Crystal record: HfSn3S4Se4 (Pm)

The starting structure is that of SnSe2 (P-3m1), with 1/2 of the Se replaced by S and 1/4 of the Sn replaced by Hf in one ordered arrangement.

Structure relaxed by PBE+D3(BJ) in the program VASP. Also run on that structure: the hybrid HSE06@PBE (GPAW). Relaxed separately: the machine-learned potential PET-OMat-S+D3(BJ).

Computing times, on virtual CPUs of a shared server
Method | k-points | One run
PBE+D3(BJ) (VASP) | 3×7×3 | not given
GLLB-SC (GPAW) | 3×7×3 | 3.4 min on 2 CPUs
HSE06@PBE (GPAW) | 2×4×2 | 3.8 min on 4 CPUs
PET-OMat-S+D3(BJ) | n/a | under 1 s on 1 CPU
One run is the wall time to compute the 12-atom cell from scratch, at fixed geometry with those k-points, plus any analysis of its bands, orbitals and charges, which differs between methods.

The formation energy's elemental references include the S8 molecule. In PBE+D3(BJ), the conduction edge lies off the points of symmetry and was only roughly located, which at times puts the electron mass 10% or more off.

data_HfSn3S4Se4
_symmetry_space_group_name_H-M 'Pm'
_symmetry_Int_Tables_number 6
_cell_length_a 8.726
_cell_length_b 3.728
_cell_length_c 8.87
_cell_angle_alpha 90
_cell_angle_beta 94.92
_cell_angle_gamma 90
loop_
_atom_site_label
_atom_site_fract_x
_atom_site_fract_y
_atom_site_fract_z
S1 0.7027 0.5 0.5385
S2 0.9555 0 0.2938
S3 0.2107 0.5 0.0461
S4 0.5424 0 0.2145
Se1 0.0334 0 0.7036
Se2 0.2851 0.5 0.4447
Se3 0.4751 0 0.7997
Se4 0.7828 0.5 0.9523
Sn1 0.0061 0 0.0077
Sn2 0.2542 0.5 0.7533
Sn3 0.7489 0.5 0.2519
Hf1 0.503 0 0.4938

Band gap (eV): PBE+D3(BJ) gives 0.30, HSE06@PBE gives 0.95
Formation energy (eV/atom): PBE+D3(BJ) gives −0.678, PET-OMat-S+D3(BJ) gives −0.693
Volume per atom (Å³): PBE+D3(BJ) gives 23.96, PET-OMat-S+D3(BJ) gives 24.06
Bulk modulus (GPa): PET-OMat-S+D3(BJ) gives 33
Harmonic-mean electron mass (m_e): PBE+D3(BJ) gives 0.487

In PBE+D3(BJ) the gap is indirect; the valence edge is mainly Se p.

At 0 K, PET-OMat-S+D3(BJ) finds no imaginary vibration in a supercell of 24 atoms.